Relaxed structures: Pt2CuAl

One point defect at a time was put into Pt2CuAl: Cu vacancy; Pt vacancy. The perfect cell has 32 atoms. Its lattice was held, and the atoms relaxed.

A neutral Cu vacancy in Pt2CuAl (P4/mmm), 32-atom cell, relaxed in PBEsol (VASP):
{"group": "I4/mmm", "cell": {"a": 7.888, "c": 13.999}, "sites": [["Al", "8f", 0.25, 0.25, 0.25], ["Al", "8h", 0.245, 0.245, 0], ["Cu", "2b", 0, 0, 0.5], ["Cu", "4c", 0, 0.5, 0], ["Cu", "4d", 0, 0.5, 0.25], ["Cu", "4e", 0, 0, 0.2496], ["Pt", "16n", 0, 0.2482, 0.1242], ["Pt", "16n", 0, 0.2499, 0.3758]]}

A neutral Pt vacancy in Pt2CuAl (P4/mmm), 32-atom cell, relaxed in PBEsol (VASP):
{"group": "Immm", "cell": {"a": 7.888, "b": 7.888, "c": 13.999}, "sites": [["Al", "8m", 0.2446, 0, 0.1223], ["Al", "8m", 0.2481, 0.5, 0.1255], ["Cu", "8l", 0, 0.2452, 0.1223], ["Cu", "8l", 0, 0.2486, 0.3753], ["Pt", "2b", 0, 0.5, 0.5], ["Pt", "2c", 0, 0, 0.5], ["Pt", "2d", 0, 0.5, 0], ["Pt", "4i", 0, 0, 0.2482], ["Pt", "4j", 0, 0.5, 0.2521], ["Pt", "8k", 0.25, 0.25, 0.25], ["Pt", "8n", 0.248, 0.2463, 0]]}
